Zr4AuP (P4/mcc)

The starting structure is that of Zr4CuP (P4/mcc), with Cu replaced by Au.

Method
Structure relaxed by PBEsol in the program Quantum ESPRESSO. Relaxed separately: the machine-learned potential PET-OMAD-S.

Computing times, on virtual CPUs of a shared server
Method | k-points | One run
PBEsol (Quantum ESPRESSO) | 5×5×6 | 1.8 min on 8 CPUs
PET-OMAD-S | n/a | under 1 s on 1 CPU
One run is the wall time to compute the 12-atom cell from scratch, at fixed geometry with those k-points, plus any analysis of its bands, orbitals and charges, which differs between methods.

The density of states is a broadened average over interpolated bands, and can be 20% or more from the value at the Fermi level itself. The formation energy's elemental references include orthorhombic P.

Structure
The crystal is tetragonal, P4/mcc (No. 124), with a = 6.553 Å, c = 5.348 Å. Its sites are P 2c (1/2, 1/2, 1/4); Zr 8m (0.167, 0.355, 0); Au 2a (0, 0, 1/4).

Properties
Formation energy (eV/atom): PBEsol gives −0.771, PET-OMAD-S gives −0.755
Volume per atom (Å³): PBEsol gives 19.14, PET-OMAD-S gives 19.30
Bulk modulus (GPa): PET-OMAD-S gives 117
Density of states within 0.4 eV of E_F (states/eV per atom): PBEsol gives 0.81
Shear modulus (GPa): PET-OMAD-S gives 32
Highest phonon at Γ (cm⁻¹): PET-OMAD-S gives 309

It has no band gap in PBEsol, and the states at the Fermi level are mainly Zr d.

Stability
At 0 K, PBEsol in the program VASP finds no imaginary vibration at the zone centre.